Relaxed structures from a DFT study of Ce on Si's site in Si3N4 (P31c)

They can include metastable forms and reference structures, such as a clean host or a free molecule. Learned potentials proposed many of the starting structures, and made any amorphous part.

A periodic cell (CeN48Si35, charge -2, atomic moments summing to 1.5 μB), relaxed in r2SCAN:
84
Lattice="3.8763 -6.7139 5.6197 -7.7525 0 5.6197 -3.8763 -6.7139 -5.6197" pbc="T T T"
N -3.838 -6.723 -4.008
N -2.635 -8.835 -2.62
N -6.324 -6.735 -2.578
N -2.627 -4.57 -2.621
N -1.482 -11.292 -1.475
N -5.022 -9.296 -1.294
N -8.759 -6.396 -1.255
N -1.009 -6.356 -1.285
N -1.125 -2.657 -1.295
Si -3.488 -8.358 -1.178
N -3.861 -6.659 -1.22
Si -5.484 -6.133 -1.169
Si -2.537 -5.56 -1.202
N -5.608 -4.406 -1.174
Ce -3.342 -11.024 0.041
Si -6.181 -9.558 -0.014
Si -7.943 -7.251 0.005
Si -0.19 -7.31 -0.036
Si -5.215 -3.277 0.045
Si -2.264 -2.909 -0.01
N -6.288 -6.761 0.22
N -2.64 -4.581 0.219
N -2.77 -8.723 0.258
N -5.567 -9.036 1.548
N -8.739 -7.034 1.53
N -1.008 -6.992 1.516
N -1.641 -2.321 1.515
Si 0.245 -11.686 1.608
Si -10.284 -7.833 1.624
Si -2.52 -7.838 1.625
Si -3.523 -5.012 1.649
N -4.991 -4.083 1.562
Si -1.583 -0.57 1.638
N -1.262 -10.997 1.656
Si -5.462 -7.288 1.658
N -3.854 -6.685 1.701
N -7.724 -4.482 2.475
N -3.848 -11.173 2.563
N 0.071 -4.483 2.587
Si -4.076 -12.885 2.847
Si -7.952 -6.168 2.816
Si -0.165 -6.203 2.793
Si -6.16 -3.838 2.805
Si 1.698 -3.809 2.845
Si -9.093 -3.446 2.754
Si -1.29 -3.437 2.802
Si -2.226 -10.516 2.893
Si -5.226 -10.143 2.857
N -6.457 -11.345 3.015
N 1.407 -6.878 3.012
N -6.295 -6.666 3.026
N -2.581 -4.59 3.03
N -6.506 -2.152 3.022
N -2.608 -8.824 3.063
Si 2.318 -6.221 4.333
N -5.521 -4.388 4.326
N -4.977 -9.356 4.36
N -0.989 -6.417 4.361
Si -2.534 -5.598 4.44
Si -7.403 -1.745 4.443
Si -6.447 -12.296 4.475
Si -3.537 -8.421 4.463
N -3.852 -6.71 4.476
Si -5.488 -6.123 4.469
N -7.643 -8.839 5.121
N 0.025 -8.986 5.317
N -3.864 -2.22 5.267
Si -6.267 -9.585 5.574
Si -0.197 -7.319 5.629
Si -5.2 -3.265 5.6
N -6.521 -11.297 5.846
N 1.465 -6.786 5.798
N -2.587 -4.566 5.831
N -6.478 -2.133 5.828
N -2.59 -8.804 5.856
N -6.309 -6.617 5.873
N -5.507 -9.041 7.096
N -4.967 -4.056 7.108
Si -5.496 -7.32 7.216
N -0.993 -7.028 7.171
Si -2.543 -7.827 7.279
N -3.856 -6.706 7.264
Si -3.533 -5.004 7.264
N -3.811 -6.787 10.051

A periodic cell (CeN48Si35, charge -2), relaxed in r2SCAN:
84
Lattice="3.8763 -6.7139 5.6197 -7.7525 0 5.6197 -3.8763 -6.7139 -5.6197" pbc="T T T"
N -3.836 -6.721 -4.009
N -2.626 -8.827 -2.621
N -6.321 -6.731 -2.58
N -2.632 -4.569 -2.624
N -1.47 -11.289 -1.469
N -5.011 -9.31 -1.296
N -1.01 -6.354 -1.286
N -1.131 -2.651 -1.296
Si -3.487 -8.367 -1.186
N -3.859 -6.664 -1.217
N -8.756 -6.391 -1.249
Si -5.481 -6.135 -1.168
Si -2.539 -5.559 -1.204
N -5.6 -4.405 -1.172
Si -6.169 -9.571 -0.017
Si -7.938 -7.254 0.005
Si -0.189 -7.309 -0.039
Si -5.212 -3.268 0.047
Si -2.273 -2.899 -0.014
Ce -3.291 -11.029 0.052
N -6.286 -6.762 0.219
N -2.651 -4.574 0.213
N -2.777 -8.74 0.261
N -5.564 -9.038 1.546
N -8.736 -7.031 1.528
N -1.009 -6.994 1.512
N -1.643 -2.32 1.513
Si 0.245 -11.686 1.606
Si -10.28 -7.83 1.621
Si -2.519 -7.839 1.625
Si -3.528 -5.011 1.645
N -4.995 -4.082 1.562
Si -1.579 -0.57 1.638
N -1.268 -10.998 1.655
Si -5.462 -7.29 1.656
N -3.853 -6.688 1.696
N -3.848 -11.174 2.55
N -7.728 -4.482 2.478
N 0.073 -4.483 2.582
Si -7.951 -6.169 2.815
Si -0.165 -6.198 2.793
Si -6.162 -3.84 2.808
Si -9.096 -3.444 2.754
Si -1.29 -3.44 2.795
Si -4.079 -12.889 2.851
Si -2.226 -10.516 2.901
Si -5.23 -10.144 2.854
Si 1.694 -3.801 2.859
N -6.455 -11.351 3.015
N 1.407 -6.878 3.007
N -6.295 -6.668 3.024
N -2.586 -4.59 3.025
N -6.512 -2.158 3.023
N -2.607 -8.824 3.064
Si 2.318 -6.223 4.327
N -5.519 -4.39 4.328
N -4.979 -9.36 4.357
N -0.989 -6.399 4.361
Si -2.539 -5.595 4.438
Si -7.404 -1.75 4.444
Si -6.447 -12.3 4.476
Si -3.539 -8.422 4.465
N -3.853 -6.711 4.472
Si -5.489 -6.123 4.466
N -7.647 -8.841 5.123
N 0.02 -8.965 5.324
N -3.856 -2.224 5.271
Si -6.269 -9.585 5.573
Si -0.202 -7.286 5.641
Si -5.198 -3.265 5.603
N -6.526 -11.297 5.845
N 1.473 -6.772 5.799
N -2.593 -4.573 5.835
N -6.479 -2.134 5.828
N -2.599 -8.809 5.859
N -6.309 -6.618 5.869
N -5.51 -9.043 7.094
N -4.973 -4.056 7.114
Si -5.498 -7.32 7.213
N -0.998 -7.038 7.186
Si -2.548 -7.832 7.282
N -3.86 -6.708 7.265
Si -3.541 -5.005 7.268
N -3.81 -6.79 10.05

A periodic cell (CeN48Si35, charge -3, atomic moments summing to 0.9 μB), relaxed in r2SCAN:
84
Lattice="3.8763 -6.7139 5.6197 -7.7525 0 5.6197 -3.8763 -6.7139 -5.6197" pbc="T T T"
N -3.83 -6.725 -4.01
N -2.61 -8.81 -2.627
N -6.322 -6.727 -2.588
N -2.626 -4.58 -2.628
N -1.364 -11.282 -1.525
N -5.017 -9.294 -1.29
N -8.758 -6.385 -1.262
N -1.008 -6.351 -1.277
N -1.135 -2.665 -1.291
Si -3.463 -8.393 -1.169
N -3.859 -6.67 -1.221
Si -5.477 -6.127 -1.181
Si -2.544 -5.563 -1.201
N -5.603 -4.394 -1.188
Ce -3.337 -11.08 -0.039
Si -6.167 -9.568 -0.014
Si -0.199 -7.309 -0.021
Si -7.938 -7.243 -0.01
Si -5.218 -3.264 0.039
Si -2.279 -2.888 -0.004
N -6.286 -6.748 0.214
N -2.657 -4.569 0.213
N -2.776 -8.733 0.279
N -8.728 -7.023 1.521
N -1.008 -6.98 1.53
N -1.631 -2.339 1.528
Si 0.241 -11.689 1.601
N -1.257 -10.998 1.645
N -5.586 -9.022 1.553
Si -10.273 -7.824 1.614
Si -2.52 -7.837 1.627
Si -3.529 -5.007 1.65
N -4.997 -4.077 1.558
Si -1.572 -0.586 1.64
Si -5.465 -7.279 1.653
N -3.857 -6.678 1.707
N -3.85 -11.162 2.54
N -7.728 -4.486 2.473
N 0.089 -4.484 2.626
Si -4.077 -12.87 2.828
Si -5.221 -10.141 2.845
Si -7.955 -6.169 2.821
Si -0.151 -6.204 2.83
Si -6.165 -3.842 2.804
Si -9.096 -3.45 2.758
Si -1.282 -3.446 2.818
Si -2.233 -10.512 2.865
Si 1.718 -3.782 2.88
N -6.446 -11.347 3.002
N 1.411 -6.901 3.003
N -6.299 -6.664 3.026
N -2.582 -4.593 3.029
N -6.533 -2.169 3.03
N -2.613 -8.819 3.068
Si 2.296 -6.196 4.324
N -5.521 -4.39 4.322
N -4.988 -9.355 4.355
N -1.005 -6.429 4.373
Si -2.535 -5.598 4.446
Si -6.461 -12.3 4.462
Si -3.547 -8.421 4.463
N -3.857 -6.707 4.475
Si -5.492 -6.125 4.471
Si -7.418 -1.745 4.451
N -7.644 -8.834 5.136
N 0.013 -8.954 5.344
N -3.853 -2.215 5.265
Si -6.273 -9.589 5.571
Si -5.193 -3.259 5.594
Si -0.189 -7.261 5.682
N -6.522 -11.302 5.84
N 1.509 -6.831 5.795
N -2.597 -4.571 5.838
N -6.475 -2.133 5.825
N -2.617 -8.817 5.862
N -6.314 -6.614 5.873
N -5.506 -9.055 7.091
N -4.978 -4.046 7.097
Si -5.5 -7.328 7.21
N -1.017 -7.072 7.216
Si -2.564 -7.843 7.289
N -3.865 -6.709 7.262
Si -3.554 -5.001 7.272
N -3.818 -6.792 10.049

A periodic cell (CeN48Si35, charge -3, atomic moments summing to 1.9 μB), relaxed in r2SCAN:
84
Lattice="3.8763 -6.7139 5.6197 -7.7525 0 5.6197 -3.8763 -6.7139 -5.6197" pbc="T T T"
N -3.828 -6.725 -4.008
N -2.623 -8.823 -2.626
N -6.323 -6.731 -2.586
N -2.619 -4.577 -2.625
N -1.453 -11.279 -1.482
N -5.045 -9.242 -1.296
N -8.761 -6.393 -1.259
N -1.004 -6.353 -1.279
N -1.124 -2.663 -1.287
Si -3.478 -8.376 -1.17
N -3.857 -6.658 -1.224
Si -5.479 -6.127 -1.18
Si -2.537 -5.562 -1.202
N -5.615 -4.397 -1.194
Ce -3.481 -11.079 -0.068
Si -6.167 -9.553 -0.002
Si -0.188 -7.314 -0.031
Si -7.938 -7.243 -0.001
Si -5.222 -3.276 0.032
Si -2.261 -2.905 0.007
N -6.288 -6.744 0.218
N -2.644 -4.582 0.217
N -2.778 -8.744 0.265
N -8.729 -7.024 1.53
N -1.004 -6.995 1.519
N -1.627 -2.339 1.535
Si 0.242 -11.686 1.606
N -1.25 -10.999 1.645
N -5.593 -9.014 1.57
Si -10.274 -7.827 1.623
Si -2.522 -7.85 1.614
Si -3.534 -5.015 1.643
N -5.003 -4.084 1.552
Si -1.571 -0.587 1.642
Si -5.464 -7.276 1.658
N -3.854 -6.686 1.698
N -3.859 -11.175 2.539
N -7.723 -4.481 2.476
N 0.074 -4.494 2.621
Si -4.075 -12.879 2.837
Si -7.948 -6.164 2.824
Si -0.155 -6.223 2.812
Si -6.159 -3.838 2.804
Si -1.297 -3.455 2.846
Si -9.093 -3.447 2.761
Si -2.237 -10.52 2.851
Si -5.22 -10.139 2.854
Si 1.702 -3.799 2.863
N -6.456 -11.338 3.017
N 1.419 -6.893 3.008
N -6.29 -6.652 3.031
N -2.603 -4.589 3.018
N -6.519 -2.157 3.023
N -2.617 -8.826 3.057
N -1.003 -6.485 4.349
Si 2.304 -6.202 4.34
N -5.519 -4.381 4.326
N -4.973 -9.352 4.361
Si -2.487 -5.567 4.444
Si -7.408 -1.741 4.448
Si -6.453 -12.296 4.471
Si -3.534 -8.405 4.457
N -3.833 -6.69 4.478
Si -5.471 -6.118 4.473
N -7.631 -8.836 5.122
N 0.027 -8.989 5.339
N -3.857 -2.213 5.276
Si -6.261 -9.586 5.573
Si -0.182 -7.309 5.648
Si -5.192 -3.257 5.599
N -6.514 -11.3 5.846
N 1.494 -6.822 5.799
N -6.472 -2.126 5.825
N -2.601 -8.809 5.855
N -6.303 -6.613 5.872
N -2.597 -4.558 5.852
N -5.5 -9.048 7.096
N -4.979 -4.048 7.107
Si -5.491 -7.322 7.213
N -0.998 -7.055 7.19
Si -2.549 -7.833 7.279
N -3.855 -6.703 7.268
Si -3.547 -4.995 7.275
N -3.817 -6.784 10.051

A periodic cell (CeN48Si35, charge -1, atomic moments summing to 0.9 μB), relaxed in r2SCAN:
84
Lattice="3.8763 -6.7139 5.6197 -7.7525 0 5.6197 -3.8763 -6.7139 -5.6197" pbc="T T T"
N -3.844 -6.722 -4.006
N -2.654 -8.852 -2.621
N -6.323 -6.738 -2.57
N -2.629 -4.567 -2.623
N -1.635 -11.303 -1.438
N -4.981 -9.337 -1.285
N -1.013 -6.362 -1.286
N -1.122 -2.648 -1.298
Si -3.499 -8.316 -1.199
N -3.867 -6.641 -1.227
N -8.769 -6.409 -1.245
Si -5.492 -6.131 -1.157
Si -2.53 -5.551 -1.202
N -5.61 -4.406 -1.152
Si -6.173 -9.563 -0.014
Si -7.946 -7.262 0.015
Si -0.189 -7.324 -0.049
Si -2.255 -2.913 -0.014
Si -5.207 -3.274 0.057
Ce -3.25 -10.947 0.164
N -2.765 -8.72 0.222
N -6.288 -6.776 0.225
N -2.637 -4.581 0.221
N -5.532 -9.052 1.542
N -8.741 -7.038 1.538
N -1.008 -7.01 1.506
N -1.653 -2.31 1.514
Si 0.242 -11.685 1.617
Si -10.287 -7.836 1.626
Si -2.518 -7.845 1.612
Si -3.522 -5.016 1.65
N -4.983 -4.079 1.567
Si -1.589 -0.566 1.64
N -1.278 -10.992 1.674
Si -5.456 -7.294 1.662
N -3.847 -6.694 1.691
N -7.719 -4.482 2.477
N 0.054 -4.488 2.504
N -3.847 -11.188 2.577
Si -7.949 -6.168 2.82
Si -0.168 -6.201 2.76
Si -6.154 -3.835 2.807
Si 1.664 -3.831 2.802
Si -9.089 -3.447 2.752
Si -1.292 -3.442 2.782
Si -4.078 -12.904 2.87
Si -2.22 -10.514 2.936
Si -5.231 -10.146 2.874
N -6.469 -11.342 3.027
N 1.406 -6.877 2.996
N -6.293 -6.677 3.025
N -2.582 -4.588 3.028
N -6.496 -2.144 3.018
N -2.614 -8.826 3.056
Si 2.314 -6.243 4.318
N -5.518 -4.392 4.327
N -4.975 -9.358 4.369
N -0.959 -6.37 4.358
Si -2.531 -5.588 4.438
Si -7.396 -1.745 4.441
Si -6.447 -12.3 4.484
Si -3.539 -8.414 4.464
N -3.841 -6.702 4.473
Si -5.486 -6.127 4.466
N -7.653 -8.857 5.115
N 0.034 -8.988 5.306
N -3.853 -2.227 5.272
Si -6.273 -9.585 5.577
Si -0.201 -7.331 5.607
Si -5.196 -3.269 5.596
N -6.541 -11.299 5.848
N -2.573 -8.788 5.848
N 1.445 -6.741 5.803
N -2.569 -4.567 5.841
N -6.472 -2.132 5.828
N -6.31 -6.626 5.865
N -5.505 -9.047 7.094
N -4.966 -4.059 7.113
Si -5.493 -7.327 7.203
N -0.984 -6.996 7.151
Si -2.538 -7.816 7.275
N -3.855 -6.703 7.263
Si -3.527 -5.006 7.263
N -3.823 -6.781 10.052

A periodic cell (CeN96Si71), relaxed in r2SCAN:
168
Lattice="0 13.4278 0 11.6288 6.7139 0 -3.8763 6.7139 -11.2395" pbc="T T T"
Si 7.56 19.666 -11.236
Si 2.53 23.61 -11.238
N 5.318 13.445 -11.06
N -2.806 8.88 -11.04
N 1.258 11.339 -11.02
N -2.438 13.522 -10.976
N 1.214 15.57 -11.03
N -2.61 17.99 -11.023
N 4.904 18.235 -10.995
N 1.419 20.133 -11.022
N 5.069 22.286 -11.021
N 2.724 9.38 -9.705
N -1.666 11.12 -9.714
N 2.862 13.143 -9.714
N -1.141 16.055 -9.723
N 2.177 17.84 -9.711
N -1.026 19.838 -9.709
N 6.717 19.846 -9.708
N 6.068 24.552 -9.726
Si 1.33 12.321 -9.595
Si -1.619 12.867 -9.599
Si 6.136 12.862 -9.612
N 0.014 13.438 -9.587
N 7.782 13.385 -9.604
Si 0.325 15.137 -9.6
Si -2.539 18.989 -9.609
Si 5.152 19.089 -9.564
Si 2.235 19.58 -9.591
Si 4.178 21.884 -9.583
Si 8.109 15.071 -9.507
N 3.839 20.209 -9.531
N 6.661 15.896 -9.349
N 0.028 8.951 -8.76
N 7.747 22.381 -8.763
N 3.89 15.684 -8.737
Si -2.307 16.309 -8.468
Si -0.223 7.268 -8.424
Si 1.584 9.619 -8.432
Si -1.311 9.991 -8.441
Si 3.668 13.987 -8.428
Si 2.527 16.715 -8.433
Si 7.532 20.695 -8.436
Si 6.404 23.426 -8.441
Si 5.442 16.32 -8.283
N -2.531 8.788 -8.197
N 1.211 11.303 -8.213
N -2.459 13.44 -8.214
N 5.304 13.443 -8.213
N 1.258 15.546 -8.216
N -2.658 17.994 -8.217
N 5.087 18.028 -8.189
N 1.411 20.157 -8.199
N 5.123 22.279 -8.206
N -1.683 15.736 -6.952
N -1.014 7.008 -6.884
N 2.187 9.032 -6.903
N -1.158 10.808 -6.911
N 6.593 10.815 -6.907
N 2.855 13.735 -6.901
N 2.719 17.526 -6.897
N 6.719 20.447 -6.911
Si 2.242 7.297 -6.783
Si 0.312 11.732 -6.79
Si 8.064 11.73 -6.804
N -0.001 13.432 -6.784
N 7.752 13.433 -6.8
Si -1.633 14.006 -6.802
Si 6.114 13.997 -6.77
Si 9.09 14.53 -6.77
Si 1.322 14.551 -6.793
N 5.966 15.722 -6.753
Si 4.183 18.451 -6.771
N 3.874 20.151 -6.765
Si 5.192 21.272 -6.79
N 0.022 17.915 -5.982
N 3.87 11.188 -5.937
N 7.738 17.878 -5.923
Si -1.333 16.891 -5.72
Si -0.205 6.158 -5.617
Si 2.521 10.156 -5.629
Si 5.444 10.541 -5.63
Si 3.647 12.872 -5.617
Si 6.38 16.863 -5.553
Si 1.577 17.244 -5.624
Si 9.32 17.219 -5.645
Si 7.51 19.573 -5.641
N 1.425 6.701 -5.39
N 5.085 8.853 -5.406
N 1.245 11.318 -5.409
N 9.007 11.316 -5.427
N 5.296 13.373 -5.395
N 8.948 15.541 -5.399
N 1.222 15.556 -5.406
N 5.095 18.016 -5.383
N 9.158 20.103 -5.43
N -1.168 16.05 -4.236
N -1.016 6.379 -4.077
N 2.716 9.324 -4.109
N 6.061 11.103 -4.093
N 2.83 13.124 -4.087
N 2.169 17.824 -4.084
N 9.991 17.774 -4.145
N 6.678 19.824 -4.127
Si 2.234 6.131 -3.965
N 3.858 6.711 -3.969
Si 4.181 8.406 -3.991
Si 1.3 12.303 -3.98
Si 9.082 12.278 -3.978
Si 6.115 12.836 -3.969
N -0.036 13.418 -3.975
N 7.757 13.4 -3.977
Si 0.283 15.126 -4.001
Si 8.063 15.111 -3.968
N 6.6 16.045 -4.038
Si 5.164 19.016 -3.98
Si 9.977 19.495 -4.035
N 7.696 8.888 -3.229
N 0.013 8.932 -3.136
N 3.871 15.665 -3.137
Si 9.269 9.525 -3.02
Si 7.5 7.196 -2.845
Si -0.219 7.253 -2.801
Si 1.583 9.586 -2.832
Si 6.381 9.952 -2.842
Si 3.637 13.985 -2.812
Si 5.434 16.326 -2.794
Si 2.515 16.688 -2.816
Si 10.293 16.681 -2.837
N 1.422 6.728 -2.573
N 5.096 8.818 -2.598
N 8.961 11.223 -2.589
N 1.219 11.268 -2.61
N 5.28 13.453 -2.591
N 1.226 15.531 -2.61
N 9.005 15.545 -2.603
N 5.082 18.013 -2.59
N 9.055 19.885 -2.647
N 10.005 8.689 -1.758
N 2.754 4.049 -1.274
N 6.719 7.027 -1.289
Si 9.988 7.065 -1.336
N 2.213 9.033 -1.303
N 6.579 10.785 -1.315
N 2.832 13.76 -1.265
N 10.591 13.768 -1.273
N 6.031 15.767 -1.258
N 10.48 17.496 -1.293
Si 4.194 5.01 -1.165
N 3.874 6.708 -1.159
Si 2.253 7.305 -1.16
Si 5.184 7.835 -1.173
Si 0.345 11.664 -1.171
Si 7.993 11.783 -1.211
N 0.015 13.342 -1.184
N 7.717 13.484 -1.232
Si 6.096 14.04 -1.171
Si 1.272 14.537 -1.181
Si 9.058 14.57 -1.173
N 0.145 4.637 -0.416
N 3.886 11.204 -0.329
N 7.764 17.922 -0.32
Ce 10.17 9.927 -0.086
Si 1.588 3.855 -0.01
Si 7.535 6.18 -0.011
Si 2.555 10.145 -0.02
Si 5.451 10.545 -0.01
Si 3.654 12.888 -0.003
Si 9.329 17.248 -0.013

A periodic cell (CeN96Si71, charge +2), relaxed in r2SCAN:
168
Lattice="0 13.4278 0 11.6288 6.7139 0 -3.8763 6.7139 -11.2395" pbc="T T T"
Si -2.131 10.559 -11.207
Si 7.584 19.789 -11.196
N -2.752 8.914 -11.05
N 1.271 11.333 -11.027
N 5.306 13.364 -11.047
N -2.399 13.569 -10.961
N 1.219 15.567 -11.029
N -2.611 18.008 -11.023
N 5.019 18.158 -11.018
N 1.425 20.126 -11.026
N 5.078 22.276 -11.024
N 2.72 9.351 -9.712
N -1.604 11.135 -9.685
N 2.864 13.127 -9.714
N -1.141 16.054 -9.726
N 2.198 17.832 -9.724
N -1.027 19.846 -9.716
N 6.733 19.862 -9.7
N 6.076 24.531 -9.718
Si 1.342 12.307 -9.592
Si 6.131 12.834 -9.603
Si -1.594 12.88 -9.57
N 0.032 13.441 -9.584
N 7.772 13.409 -9.61
Si 0.333 15.147 -9.598
N 6.609 15.965 -9.582
Si -2.541 19.003 -9.602
Si 5.181 19.054 -9.584
Si 2.241 19.566 -9.597
N 3.862 20.178 -9.561
Si 4.185 21.869 -9.589
Si 8.071 15.108 -9.541
N 0.019 8.943 -8.754
N 7.76 22.377 -8.757
N 3.882 15.67 -8.745
Si -2.298 16.317 -8.462
Si -0.215 7.258 -8.429
Si 1.584 9.606 -8.435
Si -1.307 9.984 -8.412
Si 3.668 13.981 -8.436
Si 5.448 16.316 -8.394
Si 2.534 16.708 -8.439
Si 7.541 20.701 -8.408
Si 6.409 23.411 -8.436
N -2.582 8.819 -8.209
N 1.212 11.291 -8.214
N -2.447 13.442 -8.202
N 5.308 13.442 -8.223
N 1.255 15.552 -8.213
N -2.658 17.999 -8.216
N 5.091 18.016 -8.214
N 1.42 20.149 -8.207
N 5.129 22.259 -8.21
N -1.02 7.009 -6.896
N 2.19 9.023 -6.907
N -1.149 10.801 -6.893
N 6.594 10.803 -6.905
N 2.857 13.731 -6.908
N -1.676 15.737 -6.945
N 6.027 15.728 -6.857
N 2.718 17.523 -6.904
N 6.72 20.439 -6.903
Si 2.241 7.293 -6.787
Si 0.322 11.722 -6.788
Si 8.062 11.717 -6.799
N 0.007 13.429 -6.784
N 7.753 13.423 -6.793
Si -1.625 14.013 -6.792
Si 6.114 14.002 -6.787
Si 9.083 14.533 -6.785
Si 1.334 14.552 -6.796
Si 4.189 18.43 -6.792
N 3.877 20.138 -6.778
Si 5.196 21.265 -6.789
N 0.018 17.909 -5.962
N 3.872 11.187 -5.945
N 7.749 17.873 -5.938
Si -1.333 16.881 -5.705
Si -0.212 6.159 -5.623
Si 2.526 10.151 -5.635
Si 5.44 10.532 -5.638
Si 3.652 12.871 -5.628
Si 6.39 16.846 -5.605
Si 1.58 17.245 -5.628
Si 9.321 17.214 -5.641
Si 7.519 19.56 -5.646
N 1.422 6.695 -5.396
N 5.078 8.845 -5.407
N 1.249 11.312 -5.407
N 9.003 11.3 -5.413
N 5.299 13.389 -5.405
N 8.958 15.534 -5.405
N 1.221 15.556 -5.403
N 5.103 17.998 -5.408
N 9.164 20.1 -5.429
N -1.184 16.021 -4.207
N -1.012 6.38 -4.073
N 2.712 9.321 -4.111
N 6.048 11.106 -4.101
N 2.839 13.12 -4.094
N 6.589 16.019 -4.081
N 2.174 17.822 -4.084
N 9.978 17.774 -4.132
N 6.685 19.8 -4.136
Si 2.234 6.125 -3.975
N 3.864 6.697 -3.982
Si 4.175 8.403 -3.995
Si 1.317 12.296 -3.985
Si 9.092 12.277 -3.981
Si 6.112 12.834 -3.982
N -0.024 13.414 -3.978
N 7.761 13.393 -3.969
Si 0.289 15.122 -4.007
Si 8.064 15.111 -3.981
Si 5.173 18.993 -4.005
Si 9.989 19.491 -4.047
N 7.636 8.882 -3.292
N 0.012 8.94 -3.13
Si 9.187 9.511 -3.067
N 3.862 15.65 -3.146
Si 7.478 7.194 -2.861
Si 6.345 9.957 -2.852
Si -0.208 7.262 -2.811
Si 1.583 9.599 -2.835
Si 3.652 13.968 -2.822
Si 5.44 16.305 -2.82
Si 2.524 16.686 -2.826
Si 10.287 16.681 -2.826
N 9.074 19.932 -2.663
N 1.434 6.73 -2.574
N 5.077 8.815 -2.593
N 8.982 11.202 -2.588
N 1.219 11.28 -2.606
N 5.29 13.442 -2.596
N 8.999 15.537 -2.605
N 1.18 15.574 -2.582
N 5.104 17.997 -2.613
N 9.754 8.66 -1.687
N 2.81 4.039 -1.284
N 6.727 7.015 -1.298
Si 9.953 7.031 -1.277
N 2.216 9.044 -1.306
N 6.581 10.777 -1.321
N 2.838 13.753 -1.276
N 10.603 13.769 -1.272
N 6.041 15.748 -1.278
N 10.475 17.514 -1.292
Si 4.243 5.009 -1.188
N 3.89 6.704 -1.167
Si 2.28 7.325 -1.181
Si 5.201 7.839 -1.17
Si 0.342 11.676 -1.17
Si 8.009 11.739 -1.195
N 0.003 13.377 -1.181
N 7.733 13.446 -1.215
Si 6.102 14.023 -1.176
Si 1.3 14.537 -1.183
Si 9.055 14.566 -1.176
N 0.347 4.776 -0.386
Ce 10.463 10.091 -0.409
N 3.889 11.202 -0.329
N 7.757 17.895 -0.33
Si 7.52 6.147 -0.008
Si 2.553 10.155 -0.018
Si 5.454 10.54 -0.013
Si 3.658 12.884 -0.004
Si 6.407 16.868 -0.006
Si 9.328 17.246 -0.007
